Relaxed structures from a DFT study of interstitial As in Si2ON2 (Cmc21)

They can include metastable forms and reference structures, such as a clean host or a free molecule. Learned potentials proposed many of the starting structures, and made any amorphous part.

A periodic cell (AsN64O32Si64, charge +3), relaxed in r2SCAN:
161
Lattice="-8.8846 0 9.712 8.8846 0 9.712 -8.8846 11.0019 0" pbc="T T T"
N -6.372 7.557 0.753
Si -2.869 1.903 2.438
Si -6.011 7.416 2.429
Si -7.314 10.161 2.437
Si -1.62 4.681 2.474
O -4.435 7.072 2.683
O -8.885 9.839 2.673
N -1.926 0.687 3.18
N 1.926 0.687 3.18
N -2.521 3.442 3.178
N -6.942 6.18 3.188
N -6.372 8.931 3.179
Si -6.037 3.574 4.846
Si -7.322 6.348 4.849
Si -11.76 9.088 4.849
Si -6.009 9.088 4.85
Si -1.569 0.832 4.863
Si 1.569 0.832 4.863
Si -2.904 3.586 4.876
Si -1.576 6.339 4.868
O 0 1.179 5.108
O -4.472 3.932 5.111
O -8.884 6.686 5.123
O -4.441 9.417 5.107
N -6.39 2.065 5.603
N -2.521 2.071 5.601
N 2.521 2.071 5.602
N -7.006 4.805 5.616
N -1.946 4.82 5.595
N -6.37 7.568 5.599
N -2.503 7.574 5.6
N -10.821 10.32 5.605
N -6.948 10.32 5.605
Si -6.015 1.891 7.259
Si -2.87 1.926 7.284
Si 2.87 1.927 7.285
Si -7.265 4.704 7.283
Si -1.568 4.673 7.278
Si 1.568 4.673 7.278
Si -2.856 7.421 7.281
Si -11.794 7.455 7.257
Si -5.976 7.456 7.258
Si -10.452 10.178 7.279
Si -7.318 10.179 7.279
Si -1.568 10.158 7.272
O 0 4.324 7.502
O -4.427 7.089 7.532
O -8.885 9.841 7.539
O -4.449 1.622 7.551
O 4.449 1.623 7.551
O -8.884 4.399 7.813
N -6.944 0.673 8.034
N -1.943 0.687 8.031
N 1.944 0.687 8.031
N -6.42 3.413 8.041
N -2.517 3.446 8.031
N 2.516 3.446 8.032
N -10.857 6.204 8.023
N -6.912 6.204 8.023
N -1.926 6.184 8.03
N 1.926 6.184 8.03
N -11.389 8.937 8.036
N -6.38 8.938 8.036
N -2.498 8.93 8.036
Si -7.297 0.772 9.701
Si -1.569 0.836 9.704
Si 1.569 0.836 9.704
Si 7.297 0.771 9.701
Si -5.946 3.529 9.672
Si 5.947 3.529 9.671
Si -2.847 3.591 9.71
Si 2.848 3.592 9.71
Si -1.564 6.334 9.708
Si 1.564 6.334 9.708
Si -10.468 6.434 9.659
Si -7.301 6.434 9.659
Si -14.898 9.061 9.709
Si -11.771 9.109 9.702
Si -5.998 9.109 9.702
Si -2.871 9.06 9.709
As -8.884 3.722 9.92
O -8.884 6.668 9.913
O -8.885 1.108 9.958
O 0 1.165 9.957
O -4.444 3.959 9.984
O 4.445 3.959 9.983
O 0 6.674 9.964
O -13.334 9.414 9.962
O -4.435 9.414 9.962
N -10.667 4.769 10.381
N -7.101 4.769 10.382
N -6.446 2.092 10.469
N -2.513 2.073 10.453
N 2.514 2.074 10.453
N 6.445 2.091 10.469
N -1.933 4.824 10.464
N 1.933 4.824 10.465
N -11.409 7.571 10.467
N -6.36 7.571 10.467
N -2.513 7.556 10.465
N -15.816 10.305 10.475
N -10.823 10.322 10.458
N -6.946 10.322 10.458
N -1.953 10.304 10.475
Si -2.863 1.924 12.129
Si 2.864 1.925 12.13
O -8.884 4.229 12.124
Si -1.565 4.675 12.137
Si 1.565 4.675 12.137
Si -11.767 7.448 12.149
Si -6.003 7.448 12.149
Si -2.874 7.415 12.141
Si -10.453 10.18 12.131
Si -7.317 10.181 12.132
Si -1.571 10.161 12.149
Si -6.016 1.903 12.151
Si -7.264 4.681 12.186
O -4.446 1.603 12.349
O 4.446 1.603 12.349
O 0 4.344 12.397
O -4.45 7.072 12.395
O -8.885 9.843 12.38
N -1.945 0.684 12.885
N 1.945 0.684 12.886
N -6.363 3.442 12.89
N -2.498 3.434 12.888
N 2.498 3.435 12.888
N -10.795 6.192 12.872
N -6.973 6.192 12.872
N -1.943 6.18 12.899
N -11.383 8.94 12.891
N -6.386 8.94 12.891
N -2.513 8.931 12.89
Si -1.564 0.824 14.554
Si 1.564 0.824 14.554
Si -5.981 3.586 14.589
Si -2.847 3.574 14.558
Si -7.308 6.34 14.581
Si -1.562 6.347 14.561
Si -11.758 9.091 14.566
Si -6.011 9.091 14.566
O 0 1.167 14.813
O -4.412 3.932 14.823
O -8.884 6.647 14.786
O -4.444 9.416 14.819
N -2.495 2.065 15.315
N -6.939 4.82 15.307
N -1.878 4.804 15.327
N -6.381 7.575 15.313
N -2.515 7.567 15.311
N -10.82 10.321 15.316
N -6.949 10.322 15.316
Si -2.87 1.89 16.971
Si -1.619 4.704 16.995
Si -6.029 7.421 16.993
Si -7.316 10.158 16.984
O -4.458 7.089 17.244
O -8.885 9.846 17.248
N -1.941 0.673 17.746
N -6.386 8.931 17.748
N -2.463 3.413 17.753

A periodic cell (AsN64O32Si64, charge -2, atomic moments summing to 0.7 μB), relaxed in r2SCAN:
161
Lattice="-8.8846 0 9.712 8.8846 0 9.712 -8.8846 11.0019 0" pbc="T T T"
N -6.387 7.584 0.741
Si -2.868 1.92 2.427
Si -1.569 4.682 2.432
Si -6.029 7.406 2.428
Si -7.302 10.164 2.424
O -8.885 9.877 2.627
O -4.441 7.107 2.655
N -6.951 6.161 3.124
N -1.958 0.673 3.183
N 1.958 0.672 3.184
N -2.469 3.424 3.176
N -6.37 8.935 3.168
Si -2.838 3.568 4.846
Si -7.532 6.188 4.793
Si -1.579 0.804 4.856
Si 1.579 0.804 4.857
Si -6 3.597 4.857
Si -1.575 6.34 4.855
Si -6.001 9.046 4.853
O 0 1.117 5.082
O -4.407 3.848 5.051
O -4.429 9.464 5.066
N -6.386 2.07 5.599
N -2.472 2.068 5.61
N 2.472 2.068 5.611
N -1.928 4.823 5.603
N -6.236 7.511 5.559
N -2.507 7.58 5.604
N -10.87 10.325 5.626
N -6.899 10.325 5.626
N -6.75 4.861 5.685
As -8.883 7.836 5.68
Si -11.765 7.406 7.246
Si -6.004 7.405 7.246
Si -6.043 1.937 7.275
Si -2.892 1.932 7.272
Si 2.892 1.932 7.272
Si -7.293 4.702 7.271
Si -1.571 4.678 7.282
Si 1.571 4.678 7.282
Si -2.87 7.433 7.282
Si -10.463 10.188 7.291
Si -7.306 10.187 7.291
Si -1.57 10.178 7.274
O -4.467 1.622 7.508
O 4.467 1.622 7.508
O 0 4.33 7.529
O -8.885 4.404 7.476
O -4.426 7.116 7.579
O -8.885 10.076 7.655
N -6.951 0.682 8.031
N -2.005 0.691 8.046
N 2.006 0.69 8.047
N -2.523 3.446 8.019
N 2.523 3.446 8.019
N -1.919 6.2 8.015
N 1.919 6.2 8.015
N -11.363 8.92 8.03
N -6.406 8.92 8.03
N -2.496 8.945 8.029
N -6.44 3.415 8.056
N -10.887 6.172 8.073
N -6.881 6.171 8.074
Si -7.313 0.822 9.708
Si -1.579 0.84 9.7
Si 1.579 0.84 9.7
Si 7.313 0.822 9.707
Si -11.717 3.571 9.71
Si -6.052 3.572 9.71
Si -2.901 3.587 9.693
Si 2.901 3.587 9.693
Si -10.461 6.335 9.709
Si -7.308 6.334 9.709
Si -1.586 6.331 9.703
Si 1.586 6.331 9.703
Si -14.891 9.082 9.703
Si -11.743 9.075 9.695
Si -6.026 9.075 9.695
Si -2.878 9.082 9.703
O 0 1.161 9.926
O -4.478 3.874 9.939
O 4.479 3.874 9.939
O 0 6.614 9.947
O -8.884 6.656 9.949
O -13.317 9.41 9.937
O -4.452 9.41 9.937
O -8.884 1.145 9.951
N -2.04 4.85 10.432
N 2.04 4.849 10.432
N -6.401 2.062 10.472
N -2.498 2.085 10.46
N 2.499 2.085 10.459
N 6.402 2.062 10.472
N -10.812 4.821 10.477
N -6.957 4.821 10.477
N -11.372 7.579 10.474
N -6.397 7.579 10.475
N -2.498 7.584 10.453
N -15.814 10.323 10.459
N -10.83 10.328 10.457
N -6.939 10.328 10.457
N -1.955 10.323 10.459
O 0 4.175 11.901
Si -6.016 1.92 12.14
Si -2.856 1.947 12.137
Si 2.856 1.947 12.137
Si -7.316 4.682 12.144
Si -1.537 4.662 12.087
Si 1.537 4.662 12.086
Si -11.759 7.432 12.138
Si -6.011 7.433 12.138
Si -2.856 7.406 12.14
Si -10.458 10.18 12.126
Si -7.311 10.181 12.127
Si -1.582 10.164 12.136
O -4.435 1.626 12.374
O 4.436 1.625 12.374
O -8.885 4.37 12.41
O -4.444 7.107 12.367
O -8.885 9.857 12.37
N -1.935 6.161 12.836
N -1.946 0.685 12.883
N 1.946 0.685 12.883
N -6.415 3.424 12.888
N -2.463 3.439 12.901
N 2.464 3.439 12.901
N -10.831 6.191 12.897
N -6.938 6.191 12.897
N -11.372 8.938 12.89
N -6.397 8.939 12.89
N -2.515 8.935 12.88
O -0.001 5.219 14.164
Si -1.354 6.189 14.505
Si -1.573 0.839 14.556
Si 1.573 0.839 14.556
Si -6.047 3.568 14.557
Si -2.884 3.598 14.569
Si -7.309 6.34 14.568
Si -2.884 9.046 14.565
Si -11.756 9.095 14.559
Si -6.013 9.096 14.559
O 0 1.159 14.799
O -4.478 3.848 14.762
O -8.884 6.673 14.807
O -4.455 9.465 14.779
N -2.498 2.07 15.311
N -6.956 4.822 15.315
N -2.647 7.511 15.271
N -6.377 7.581 15.316
N -10.81 10.324 15.311
N -6.959 10.325 15.312
N -2.136 4.861 15.397
Si -2.841 1.937 16.987
Si -1.592 4.702 16.983
Si -6.015 7.434 16.994
Si -7.315 10.178 16.986
O -8.885 9.843 17.235
O -4.458 7.117 17.29
N -1.934 0.682 17.743
N -6.388 8.946 17.741
N -2.444 3.415 17.768

A periodic cell (AsN64O32Si64, atomic moments summing to 0.5 μB), relaxed in r2SCAN:
161
Lattice="-8.8846 0 9.712 8.8846 0 9.712 -8.8846 11.0019 0" pbc="T T T"
N -6.389 7.565 0.749
Si -2.899 1.934 2.415
Si -1.627 4.653 2.435
Si -6.027 7.423 2.424
Si -7.302 10.178 2.43
O -4.457 7.108 2.662
O -8.885 9.901 2.675
N -2.004 0.67 3.187
N 2.005 0.669 3.188
N -2.616 3.462 3.196
N -6.949 6.184 3.181
N -6.399 8.928 3.183
Si -1.585 0.831 4.85
Si -1.577 6.327 4.841
Si 1.585 0.831 4.85
Si -6.038 3.581 4.864
Si -2.918 3.589 4.876
Si -7.318 6.334 4.855
Si -11.75 9.079 4.855
Si -6.019 9.079 4.855
O 0 1.157 5.058
O -8.884 6.679 5.099
O -4.446 9.404 5.098
O -4.479 3.913 5.171
N -6.396 2.065 5.606
N -2.507 2.074 5.608
N 2.507 2.073 5.608
N -6.971 4.82 5.611
N -1.961 4.822 5.606
N -6.385 7.568 5.609
N -2.497 7.571 5.605
N -10.822 10.321 5.609
N -6.947 10.321 5.609
Si -6.012 1.923 7.273
Si -2.869 1.922 7.282
Si 2.868 1.922 7.282
Si -7.318 4.677 7.288
Si -1.573 4.674 7.272
Si 1.573 4.674 7.273
Si -11.755 7.426 7.282
Si -6.014 7.426 7.282
Si -2.869 7.418 7.275
Si -10.456 10.174 7.283
Si -7.314 10.174 7.283
Si -1.572 10.162 7.271
O -4.442 1.596 7.523
O 4.442 1.596 7.523
O 0 4.352 7.51
O -4.442 7.098 7.524
O -8.885 9.847 7.532
O -8.885 4.343 7.553
N -6.946 0.676 8.018
N -1.942 0.682 8.036
N 1.942 0.682 8.037
N -6.383 3.433 8.029
N -2.491 3.431 8.034
N 2.491 3.431 8.034
N -10.824 6.188 8.037
N -6.945 6.188 8.037
N -1.944 6.181 8.035
N 1.944 6.181 8.035
N -11.387 8.937 8.036
N -6.382 8.937 8.036
N -2.5 8.929 8.033
Si -7.261 0.81 9.689
Si -1.572 0.83 9.71
Si 1.572 0.83 9.71
Si 7.261 0.81 9.689
Si -5.982 3.576 9.695
Si -2.853 3.583 9.707
Si 2.853 3.583 9.708
Si 5.981 3.576 9.695
Si -10.465 6.329 9.715
Si -7.305 6.329 9.715
Si -1.569 6.328 9.706
Si 1.568 6.328 9.706
Si -14.899 9.069 9.706
Si -11.757 9.085 9.709
Si -6.012 9.084 9.709
Si -2.87 9.069 9.705
O -8.885 1.144 9.943
O -4.42 3.933 9.943
O 4.42 3.933 9.944
O 0 6.664 9.948
O 0 1.15 9.955
O -8.885 6.623 9.967
O -13.331 9.408 9.953
O -4.438 9.407 9.953
N -6.265 2.019 10.409
N 6.265 2.019 10.408
N -2.489 2.075 10.466
N 2.489 2.075 10.466
N -10.871 4.828 10.467
N -6.898 4.827 10.468
N -1.928 4.819 10.465
N 1.927 4.819 10.465
N -11.385 7.577 10.462
N -6.385 7.577 10.462
N -2.496 7.565 10.461
N -15.833 10.308 10.46
N -10.83 10.324 10.463
N -6.939 10.323 10.463
N -1.936 10.309 10.46
As -8.884 2.698 11.611
Si -5.986 1.933 12.127
Si -2.855 1.924 12.14
Si 2.856 1.924 12.141
Si -7.257 4.652 12.148
Si -1.568 4.674 12.141
Si 1.568 4.674 12.141
Si -11.769 7.428 12.133
Si -6 7.428 12.133
Si -2.857 7.423 12.136
Si -10.456 10.171 12.135
Si -7.314 10.171 12.136
Si -1.583 10.179 12.142
O -4.418 1.586 12.388
O 4.418 1.587 12.388
O 0 4.344 12.39
O -4.428 7.109 12.374
O -8.885 9.835 12.376
O -8.885 4.55 12.617
N -1.926 0.682 12.889
N 1.926 0.682 12.889
N -2.494 3.436 12.898
N 2.495 3.436 12.898
N -6.268 3.462 12.909
N -10.869 6.184 12.889
N -6.899 6.183 12.89
N -1.935 6.184 12.893
N -11.394 8.938 12.887
N -6.376 8.938 12.888
N -2.486 8.928 12.895
Si -1.569 0.822 14.562
Si 1.569 0.822 14.562
Si -5.966 3.588 14.588
Si -2.846 3.581 14.575
Si -7.306 6.327 14.553
Si -1.566 6.334 14.567
Si -11.759 9.077 14.561
Si -6.01 9.078 14.561
O 0 1.144 14.819
O -8.884 6.644 14.797
O -4.438 9.404 14.81
O -4.405 3.912 14.883
N -2.489 2.064 15.318
N -6.923 4.822 15.319
N -1.914 4.821 15.322
N -6.388 7.572 15.317
N -2.5 7.568 15.321
N -10.828 10.314 15.314
N -6.942 10.314 15.314
Si -2.873 1.923 16.985
Si -1.567 4.677 16.999
Si -6.015 7.419 16.987
Si -7.313 10.162 16.983
O -4.443 7.098 17.237
O -8.885 9.841 17.234
N -1.939 0.676 17.73
N -2.502 3.433 17.741
N -6.384 8.929 17.745

A periodic cell (AsN64O32Si64, charge +2, atomic moments summing to 0.6 μB), relaxed in r2SCAN:
161
Lattice="-8.8846 0 9.712 8.8846 0 9.712 -8.8846 11.0019 0" pbc="T T T"
N -6.381 7.559 0.755
Si -2.847 1.926 2.445
Si -6.027 7.417 2.432
Si -7.308 10.159 2.447
Si -1.608 4.723 2.477
O -8.883 9.841 2.629
O -4.458 7.098 2.681
N -1.92 0.683 3.181
N 1.907 0.692 3.183
N -2.48 3.437 3.192
N -6.963 6.183 3.176
N -6.383 8.932 3.191
Si -6.007 3.586 4.839
Si -7.318 6.337 4.848
Si -1.571 0.824 4.866
Si 1.561 0.828 4.876
Si -2.867 3.583 4.871
Si -1.578 6.349 4.872
Si -11.753 9.075 4.863
Si -6.012 9.078 4.865
O -0.004 1.171 5.116
O -4.438 3.909 5.101
O -8.886 6.656 5.119
O -4.446 9.418 5.113
N -6.387 2.076 5.599
N -2.507 2.065 5.609
N 2.503 2.069 5.61
N -6.938 4.823 5.596
N -1.935 4.826 5.61
N -6.382 7.566 5.611
N -2.507 7.58 5.618
N -10.818 10.314 5.609
N -6.949 10.318 5.609
Si -5.996 1.924 7.253
Si -2.86 1.919 7.285
Si 2.867 1.923 7.289
Si -7.312 4.69 7.254
Si -1.566 4.676 7.283
Si 1.568 4.677 7.291
Si -11.76 7.422 7.282
Si -6.004 7.425 7.28
Si -2.87 7.418 7.287
Si -10.45 10.167 7.282
Si -7.315 10.17 7.285
Si -1.577 10.158 7.269
O 4.441 1.605 7.542
O 0 4.337 7.536
O -8.881 4.357 7.525
O -4.44 7.085 7.543
O -8.882 9.837 7.537
O -4.439 1.606 7.551
N -6.919 0.672 8.016
N -1.936 0.678 8.033
N 1.944 0.679 8.034
N -6.379 3.442 8.023
N -2.507 3.438 8.031
N 2.509 3.44 8.034
N -10.835 6.175 8.043
N -6.933 6.176 8.046
N -1.935 6.183 8.038
N 1.936 6.189 8.038
N -11.379 8.927 8.037
N -6.386 8.927 8.038
N -2.5 8.928 8.041
Si -7.268 0.707 9.658
Si -1.556 0.819 9.704
Si 1.575 0.825 9.707
Si 7.22 0.753 9.689
Si -11.765 3.586 9.701
Si -5.967 3.623 9.662
Si -2.832 3.568 9.707
Si 2.865 3.577 9.709
Si -10.471 6.345 9.708
Si -1.564 6.324 9.711
Si 1.569 6.324 9.712
Si -7.332 6.37 9.698
Si -14.866 9.043 9.706
Si -2.889 9.044 9.709
Si -11.741 9.08 9.708
Si -6.021 9.079 9.709
O -8.891 1.049 9.939
O 0.008 1.158 9.957
O -4.432 3.861 9.998
O 4.449 3.895 9.976
O -8.896 6.658 9.96
O 0.002 6.658 9.967
O -13.311 9.406 9.958
O -4.451 9.392 9.963
As -8.626 3.073 10.284
N -2.487 2.06 10.45
N 2.511 2.063 10.454
N 6.476 2.091 10.474
N -6.639 2.161 10.465
N -10.779 4.8 10.475
N -7.015 4.785 10.475
N -1.939 4.815 10.465
N 1.941 4.814 10.463
N -11.399 7.562 10.472
N -6.377 7.555 10.472
N -2.501 7.553 10.467
N -15.773 10.302 10.484
N -10.814 10.314 10.462
N -6.951 10.312 10.463
N -1.974 10.293 10.477
Si -2.892 1.923 12.111
Si 2.882 1.927 12.125
Si -1.572 4.662 12.14
Si 1.564 4.667 12.135
Si -11.781 7.447 12.147
Si -2.855 7.415 12.144
Si -5.987 7.459 12.148
Si -10.464 10.181 12.141
Si -7.318 10.187 12.138
O -4.502 1.617 12.217
Si -6.076 1.944 12.172
Si -7.289 4.744 12.227
Si -1.578 10.16 12.152
O 4.465 1.605 12.338
O -0.004 4.321 12.389
O -4.429 7.101 12.386
O -8.89 9.876 12.407
O -8.886 4.484 12.46
N -1.993 0.684 12.891
N 1.956 0.694 12.885
N -2.532 3.429 12.881
N 2.515 3.438 12.881
N -6.405 3.453 12.913
N -10.863 6.213 12.914
N -6.905 6.228 12.923
N -1.932 6.174 12.894
N -11.399 8.947 12.893
N -2.494 8.925 12.902
N -6.374 8.957 12.891
Si 1.564 0.838 14.549
Si -1.582 0.833 14.556
Si -6.017 3.591 14.6
Si -2.875 3.581 14.559
Si -1.57 6.33 14.566
Si -7.311 6.36 14.596
Si -11.762 9.087 14.569
Si -6.004 9.095 14.564
O -0.008 1.164 14.792
O -4.446 3.913 14.814
O -8.887 6.678 14.803
O -4.436 9.419 14.82
N -2.508 2.071 15.317
N -6.95 4.835 15.327
N -1.943 4.815 15.315
N -6.379 7.591 15.332
N -2.505 7.562 15.323
N -10.823 10.322 15.315
N -6.948 10.329 15.308
Si -2.88 1.925 16.982
Si -1.577 4.678 16.982
Si -6.01 7.421 17
Si -7.309 10.151 16.968
O -4.443 7.093 17.255
O -8.883 9.871 17.254
N -1.961 0.671 17.739
N -2.48 3.426 17.755
N -6.38 8.935 17.753

A periodic cell (AsN32O16Si32, charge -1), relaxed in r2SCAN:
81
Lattice="8.8846 -5.5009 0 -8.8846 -5.5009 0 0 -5.5009 -9.712" pbc="T T T"
Si -7.32 -10.11 -9.657
O -4.485 -12.565 -9.501
O 4.524 -12.465 -9.519
O -0.008 -9.9 -9.453
N -6.091 -8.977 -9.065
N -7.002 -11.714 -9
N -1.956 -11.73 -8.966
N 1.961 -11.727 -8.974
N 7.057 -11.716 -9.002
N -2.512 -8.956 -8.978
N 2.488 -8.954 -8.981
N 6.248 -8.983 -9.009
As 0.124 -14.854 -7.998
Si -1.578 -11.841 -7.288
Si 1.579 -11.833 -7.296
Si -5.991 -9.075 -7.331
Si -2.87 -9.08 -7.295
Si 2.852 -9.066 -7.301
Si 5.994 -9.107 -7.303
Si -1.534 -6.314 -7.303
Si 1.535 -6.313 -7.316
O 0 -11.962 -6.963
O -4.428 -9.369 -6.987
O 4.416 -9.35 -7.041
O 0.001 -6.724 -6.914
N -2.474 -7.583 -6.555
N 2.474 -7.567 -6.55
N -2.469 -13.108 -6.541
N 2.492 -13.078 -6.545
N -6.828 -10.364 -6.501
N 6.753 -10.414 -6.473
N -1.995 -10.343 -6.539
N 1.984 -10.328 -6.539
Si -1.583 -10.193 -4.88
Si 1.574 -10.183 -4.877
Si 6.022 -7.456 -4.874
Si -6.027 -7.436 -4.872
Si -2.869 -7.444 -4.887
Si 2.861 -7.438 -4.881
Si -1.612 -4.725 -4.866
Si 1.585 -4.703 -4.869
O -0.006 -9.866 -4.651
O -0.014 -4.408 -4.736
O -4.447 -7.136 -4.629
O 4.445 -7.139 -4.643
N -1.951 -11.705 -4.126
N 1.952 -11.686 -4.11
N -2.503 -8.955 -4.117
N 6.419 -8.952 -4.102
N -6.441 -8.933 -4.107
N 2.485 -8.941 -4.107
N -1.95 -6.222 -4.087
N 1.951 -6.198 -4.097
Si -2.912 -9.111 -2.451
Si 2.887 -9.1 -2.432
Si -1.573 -6.381 -2.425
Si 1.578 -6.363 -2.431
Si -7.305 -6.303 -2.427
Si 7.295 -6.337 -2.45
Si -2.841 -3.607 -2.439
Si 2.819 -3.586 -2.443
O -0.005 -12.094 -2.212
O -4.494 -9.399 -2.231
O 4.47 -9.411 -2.23
O 0.004 -6.7 -2.192
N -2.076 -10.387 -1.687
N 2.02 -10.346 -1.653
N -6.432 -7.592 -1.689
N -2.521 -7.606 -1.683
N 2.545 -7.57 -1.692
N 6.439 -7.618 -1.687
N -1.937 -4.862 -1.678
N 1.916 -4.841 -1.683
O -0.051 -9.495 -0.382
Si -2.923 -7.448 -0.017
Si 2.974 -7.419 -0.03
Si -1.584 -4.711 -0.002
Si 1.569 -4.709 -0.005
Si 7.313 -4.652 -0.029
Si -2.814 -1.924 -0.024
Si 2.831 -1.933 -0.025

A periodic cell (AsN32O16Si32, charge -1), relaxed in r2SCAN:
81
Lattice="8.8846 -5.5009 0 -8.8846 -5.5009 0 0 -5.5009 -9.712" pbc="T T T"
Si -1.516 -10.186 -9.66
Si -2.825 -7.42 -9.675
Si 7.275 -10.112 -9.646
O -0.004 -15.333 -9.492
O 4.472 -12.676 -9.477
O 0.073 -9.916 -9.461
N 2.578 -8.977 -9.052
N 2.521 -14.487 -8.998
N -6.99 -11.738 -9.035
N 1.986 -11.739 -9.005
N -2.554 -14.372 -8.89
N -1.979 -11.666 -8.884
N 6.885 -11.625 -8.914
N -2.393 -8.91 -8.909
Si 2.882 -9.184 -7.357
Si 1.507 -6.371 -7.353
Si 1.586 -11.879 -7.332
Si -5.981 -9.114 -7.328
Si -1.54 -11.829 -7.223
Si -2.809 -9.056 -7.248
Si 5.796 -9.042 -7.218
Si -1.645 -6.245 -7.246
O 0.018 -12.232 -7.099
O 4.366 -9.899 -7.121
O -4.395 -9.325 -7.061
O -0.068 -6.534 -7.057
As 4.343 -6.942 -6.867
N 2.506 -13.111 -6.568
N -6.891 -10.376 -6.603
N 1.873 -10.368 -6.59
N 2.268 -7.712 -6.598
N -1.879 -10.298 -6.481
N 6.874 -10.251 -6.481
N -2.478 -7.545 -6.49
N -2.409 -13.053 -6.351
Si 1.626 -10.161 -4.905
Si -6.009 -7.449 -4.898
Si 3.197 -7.445 -4.915
Si 1.67 -4.76 -4.92
Si -1.49 -10.132 -4.809
Si -2.86 -7.404 -4.826
Si -1.508 -4.681 -4.848
O 0.091 -4.485 -4.666
O 0.075 -9.768 -4.575
Si 6.131 -7.419 -4.64
O -4.443 -7.108 -4.604
N 1.927 -11.711 -4.159
N -6.345 -8.975 -4.164
N 2.671 -8.993 -4.185
N 2.13 -6.235 -4.171
N -2.451 -8.91 -4.074
N -1.942 -6.168 -4.07
N -1.824 -11.625 -4.023
N 6.597 -8.933 -3.993
O 4.632 -7.229 -4.004
Si 2.986 -9.118 -2.492
Si 1.692 -6.383 -2.52
Si -7.295 -6.328 -2.479
Si 2.891 -3.598 -2.488
Si -2.827 -9.053 -2.405
Si -1.481 -6.336 -2.421
Si -2.771 -3.597 -2.364
O 0.101 -6.665 -2.302
Si 7.351 -6.288 -2.344
O -4.411 -9.326 -2.204
O -4.341 -3.966 -2.153
O 0.034 -12.085 -2.114
N 2.006 -10.331 -1.726
N -6.449 -7.62 -1.75
N 2.564 -7.626 -1.718
N 2.016 -4.874 -1.733
N -1.972 -10.303 -1.606
N -2.355 -7.584 -1.637
N 6.477 -7.579 -1.613
N -1.859 -4.849 -1.616
O -4.451 -7.021 -0.105
Si -7.317 -4.697 -0.057
Si 1.641 -4.728 -0.061
Si 2.865 -1.947 -0.095
Si 2.906 -7.483 -0.045
Si -2.873 -7.387 -0.004
